Relaxed structures: RbCuC2

One point defect at a time was put into RbCuC2: C vacancy; Cu vacancy; Rb interstitial. The perfect cell has 32 atoms. Its lattice was held, and the atoms relaxed.

RbCuC2 (P42/mmc), relaxed in r2SCAN+D3(BJ)-ATM:
{"group": "P4_2/mmc", "cell": {"a": 4.887, "c": 8.164}, "sites": [["C", "4k", 0.1274, 0.5, 0.5], ["Cu", "2b", 0.5, 0.5, 0], ["Rb", "2e", 0, 0, 0.25]]}

A neutral C vacancy in RbCuC2 (P42/mmc), 32-atom cell, spin-polarized, relaxed in r2SCAN:
{"group": "Imm2", "cell": {"a": 9.785, "b": 16.668, "c": 9.785}, "sites": [["C", "2a", 0, 0, 0.2479], ["C", "2a", 0, 0, 0.6828], ["C", "2a", 0, 0, 0.8128], ["C", "2b", 0, 0.5, 0.1843], ["C", "2b", 0, 0.5, 0.3116], ["C", "2b", 0, 0.5, 0.6843], ["C", "2b", 0, 0.5, 0.8116], ["C", "8e", 0.1863, 0.2496, 0.9981], ["C", "8e", 0.1863, 0.2496, 0.4978], ["Cu", "2a", 0, 0, 0.0381], ["Cu", "2a", 0, 0, 0.4577], ["Cu", "2b", 0, 0.5, 0.498], ["Cu", "2b", 0, 0.5, 0.9979], ["Cu", "4d", 0, 0.2491, 0.4974], ["Cu", "4d", 0, 0.2491, 0.9985], ["Rb", "8e", 0.2481, 0.1243, 0.7479], ["Rb", "8e", 0.2492, 0.1249, 0.2479]]}

A neutral C vacancy in RbCuC2 (P42/mmc), 32-atom cell, spin-polarized, relaxed in PBEsol:
{"group": "Imm2", "cell": {"a": 9.767, "b": 16.44, "c": 9.767}, "sites": [["C", "2a", 0, 0, 0.2476], ["C", "2a", 0, 0, 0.6816], ["C", "2a", 0, 0, 0.8127], ["C", "2b", 0, 0.5, 0.1839], ["C", "2b", 0, 0.5, 0.3122], ["C", "2b", 0, 0.5, 0.6839], ["C", "2b", 0, 0.5, 0.8122], ["C", "8e", 0.1859, 0.2492, 0.9985], ["C", "8e", 0.1859, 0.2495, 0.4975], ["Cu", "2a", 0, 0, 0.0411], ["Cu", "2a", 0, 0, 0.4544], ["Cu", "2b", 0, 0.5, 0.4981], ["Cu", "2b", 0, 0.5, 0.9981], ["Cu", "4d", 0, 0.2483, 0.9994], ["Cu", "4d", 0, 0.2487, 0.4967], ["Rb", "8e", 0.248, 0.1243, 0.7478], ["Rb", "8e", 0.2499, 0.1251, 0.2481]]}

A neutral C vacancy in RbCuC2 (P42/mmc), 32-atom cell, spin-polarized, relaxed in r2SCAN+D3(BJ)-ATM:
{"group": "Imm2", "cell": {"a": 9.774, "b": 16.327, "c": 9.774}, "sites": [["C", "2a", 0, 0, 0.2479], ["C", "2a", 0, 0, 0.6828], ["C", "2a", 0, 0, 0.8129], ["C", "2b", 0, 0.5, 0.1842], ["C", "2b", 0, 0.5, 0.3116], ["C", "2b", 0, 0.5, 0.6842], ["C", "2b", 0, 0.5, 0.8117], ["C", "8e", 0.1863, 0.2497, 0.9982], ["C", "8e", 0.1863, 0.2497, 0.4977], ["Cu", "2a", 0, 0, 0.0374], ["Cu", "2a", 0, 0, 0.4584], ["Cu", "2b", 0, 0.5, 0.4979], ["Cu", "2b", 0, 0.5, 0.9979], ["Cu", "4d", 0, 0.2492, 0.4972], ["Cu", "4d", 0, 0.2493, 0.9987], ["Rb", "8e", 0.2482, 0.1244, 0.7479], ["Rb", "8e", 0.2488, 0.1247, 0.2479]]}

A neutral Cu vacancy in RbCuC2 (P42/mmc), 32-atom cell, spin-polarized, relaxed in r2SCAN:
{"group": "Immm", "cell": {"a": 9.785, "b": 9.785, "c": 16.668}, "sites": [["C", "4e", 0.1861, 0, 0], ["C", "4e", 0.1865, 0.5, 0.5], ["C", "4f", 0.1841, 0.5, 0], ["C", "4f", 0.188, 0, 0.5], ["C", "8l", 0, 0.1863, 0.2563], ["C", "8l", 0, 0.3137, 0.258], ["Cu", "2a", 0, 0, 0], ["Cu", "2b", 0, 0.5, 0.5], ["Cu", "2c", 0, 0, 0.5], ["Cu", "4i", 0, 0, 0.256], ["Cu", "4j", 0, 0.5, 0.2598], ["Rb", "16o", 0.2408, 0.2547, 0.1239]]}

A neutral Cu vacancy in RbCuC2 (P42/mmc), 32-atom cell, spin-polarized, relaxed in PBEsol:
{"group": "Immm", "cell": {"a": 9.767, "b": 9.767, "c": 16.44}, "sites": [["C", "4e", 0.1857, 0, 0], ["C", "4e", 0.186, 0.5, 0.5], ["C", "4f", 0.1836, 0.5, 0], ["C", "4f", 0.1876, 0, 0.5], ["C", "8l", 0, 0.1859, 0.2561], ["C", "8l", 0, 0.3141, 0.2585], ["Cu", "2a", 0, 0, 0], ["Cu", "2b", 0, 0.5, 0.5], ["Cu", "2c", 0, 0, 0.5], ["Cu", "4i", 0, 0, 0.2556], ["Cu", "4j", 0, 0.5, 0.2608], ["Rb", "16o", 0.2409, 0.2556, 0.1237]]}

A neutral Cu vacancy in RbCuC2 (P42/mmc), 32-atom cell, spin-polarized, relaxed in r2SCAN+D3(BJ)-ATM:
{"group": "Immm", "cell": {"a": 9.774, "b": 9.774, "c": 16.327}, "sites": [["C", "4e", 0.1861, 0, 0], ["C", "4e", 0.1865, 0.5, 0.5], ["C", "4f", 0.1838, 0.5, 0], ["C", "4f", 0.1882, 0, 0.5], ["C", "8l", 0, 0.1863, 0.2583], ["C", "8l", 0, 0.3137, 0.2603], ["Cu", "2a", 0, 0, 0], ["Cu", "2b", 0, 0.5, 0.5], ["Cu", "2c", 0, 0, 0.5], ["Cu", "4i", 0, 0, 0.2581], ["Cu", "4j", 0, 0.5, 0.2626], ["Rb", "16o", 0.2387, 0.255, 0.124]]}

A neutral Rb interstitial in RbCuC2 (P42/mmc), 32-atom cell, relaxed in r2SCAN:
{"group": "Imm2", "cell": {"a": 9.785, "b": 9.785, "c": 16.668}, "sites": [["C", "4d", 0, 0.0639, 0.0275], ["C", "4d", 0, 0.064, 0.4728], ["C", "4d", 0, 0.4361, 0.0315], ["C", "4d", 0, 0.4361, 0.4821], ["C", "8e", 0.1868, 0.2683, 0.2453], ["C", "8e", 0.1873, 0.2539, 0.7508], ["Cu", "4d", 0, 0.2499, 0.032], ["Cu", "4d", 0, 0.2501, 0.4765], ["Cu", "4d", 0, 0.2624, 0.7529], ["Cu", "4d", 0, 0.2943, 0.2386], ["Rb", "2a", 0, 0, 0.2792], ["Rb", "4c", 0.1999, 0.5, 0.8893], ["Rb", "4c", 0.2186, 0.5, 0.6197], ["Rb", "4c", 0.2209, 0, 0.6243], ["Rb", "4c", 0.2323, 0, 0.8772]]}

A neutral Rb interstitial in RbCuC2 (P42/mmc), 32-atom cell, relaxed in PBEsol:
{"group": "Imm2", "cell": {"a": 9.767, "b": 9.767, "c": 16.44}, "sites": [["C", "4d", 0, 0.0643, 0.0382], ["C", "4d", 0, 0.0645, 0.4719], ["C", "4d", 0, 0.4356, 0.0423], ["C", "4d", 0, 0.4357, 0.4806], ["C", "8e", 0.1863, 0.2649, 0.238], ["C", "8e", 0.1873, 0.2548, 0.7491], ["Cu", "4d", 0, 0.2499, 0.0462], ["Cu", "4d", 0, 0.25, 0.4756], ["Cu", "4d", 0, 0.2625, 0.7535], ["Cu", "4d", 0, 0.2877, 0.2229], ["Rb", "2a", 0, 0, 0.2785], ["Rb", "4c", 0.1966, 0.5, 0.893], ["Rb", "4c", 0.2151, 0.5, 0.62], ["Rb", "4c", 0.216, 0, 0.6248], ["Rb", "4c", 0.2373, 0, 0.8739]]}

A neutral Rb interstitial in RbCuC2 (P42/mmc), 32-atom cell, relaxed in r2SCAN+D3(BJ)-ATM:
{"group": "Imm2", "cell": {"a": 9.774, "b": 9.774, "c": 16.327}, "sites": [["C", "4d", 0, 0.064, 0.0381], ["C", "4d", 0, 0.064, 0.4669], ["C", "4d", 0, 0.4361, 0.0349], ["C", "4d", 0, 0.4361, 0.4765], ["C", "8e", 0.1869, 0.2716, 0.2466], ["C", "8e", 0.1873, 0.2523, 0.751], ["Cu", "4d", 0, 0.2501, 0.4701], ["Cu", "4d", 0, 0.2501, 0.0399], ["Cu", "4d", 0, 0.2614, 0.7527], ["Cu", "4d", 0, 0.2994, 0.2409], ["Rb", "2a", 0, 0, 0.2635], ["Rb", "4c", 0.2016, 0.5, 0.8882], ["Rb", "4c", 0.2098, 0.5, 0.6193], ["Rb", "4c", 0.2171, 0, 0.6228], ["Rb", "4c", 0.2254, 0, 0.8792]]}
